Relaxed structures: GaAl3N4

In GaAl3N4, every Al atom was replaced by Sc, Y or In. Each began in the structure of GaAl3N4, and the atoms and the lattice relaxed within its symmetry.

GaAl3N4 (C2/m), relaxed in r2SCAN (VASP):
{"group": "C2/m", "cell": {"a": 9.58, "b": 2.888, "c": 5.004, "beta": 100.02}, "sites": [["Al", "2d", 0, 0.5, 0.5], ["Al", "4i", 0.249, 0.5, 0.2505], ["Ga", "2a", 0, 0, 0], ["N", "4i", 0.1261, 0, 0.3807], ["N", "4i", 0.1293, 0.5, 0.8708]]}

GaAl3N4 (C2/m), relaxed in PBEsol (VASP):
{"group": "C2/m", "cell": {"a": 9.597, "b": 2.893, "c": 5.013, "beta": 100.02}, "sites": [["Al", "2d", 0, 0.5, 0.5], ["Al", "4i", 0.2488, 0.5, 0.2503], ["Ga", "2a", 0, 0, 0], ["N", "4i", 0.1261, 0, 0.3806], ["N", "4i", 0.1291, 0.5, 0.8709]]}

GaSc3N4 (C2/m), relaxed in r2SCAN (VASP):
{"group": "C2/m", "cell": {"a": 10.375, "b": 3.143, "c": 5.47, "beta": 99.11}, "sites": [["Ga", "2a", 0, 0, 0], ["N", "4i", 0.1206, 0.5, 0.8811], ["N", "4i", 0.1261, 0, 0.3767], ["Sc", "2d", 0, 0.5, 0.5], ["Sc", "4i", 0.2497, 0.5, 0.2479]]}

GaY3N4 (C2/m), unstable to distortion according to a learned potential, relaxed in r2SCAN (VASP):
{"group": "C2/m", "cell": {"a": 11.067, "b": 3.342, "c": 5.908, "beta": 97.89}, "sites": [["Ga", "2a", 0, 0, 0], ["N", "4i", 0.114, 0.5, 0.8878], ["N", "4i", 0.1298, 0, 0.3832], ["Y", "2d", 0, 0.5, 0.5], ["Y", "4i", 0.2493, 0.5, 0.246]]}

GaY3N4 (C2/m), unstable to distortion according to a learned potential, relaxed in PBEsol (VASP):
{"group": "C2/m", "cell": {"a": 10.989, "b": 3.324, "c": 5.862, "beta": 97.78}, "sites": [["Ga", "2a", 0, 0, 0], ["N", "4i", 0.1145, 0.5, 0.887], ["N", "4i", 0.1301, 0, 0.3843], ["Y", "2d", 0, 0.5, 0.5], ["Y", "4i", 0.2498, 0, 0.7537]]}

GaIn3N4 (C2/m), unstable to distortion according to a learned potential, relaxed in r2SCAN (VASP):
{"group": "C2/m", "cell": {"a": 10.703, "b": 3.224, "c": 5.599, "beta": 100.08}, "sites": [["Ga", "2a", 0, 0, 0], ["In", "2d", 0, 0.5, 0.5], ["In", "4i", 0.2494, 0.5, 0.2461], ["N", "4i", 0.1161, 0.5, 0.8824], ["N", "4i", 0.1222, 0, 0.3602]]}

GaIn3N4 (C2/m), unstable to distortion according to a learned potential, relaxed in PBEsol (VASP):
{"group": "C2/m", "cell": {"a": 10.68, "b": 3.218, "c": 5.586, "beta": 100.09}, "sites": [["Ga", "2a", 0, 0, 0], ["In", "2d", 0, 0.5, 0.5], ["In", "4i", 0.2498, 0.5, 0.2462], ["N", "4i", 0.116, 0.5, 0.8821], ["N", "4i", 0.1221, 0, 0.3591]]}
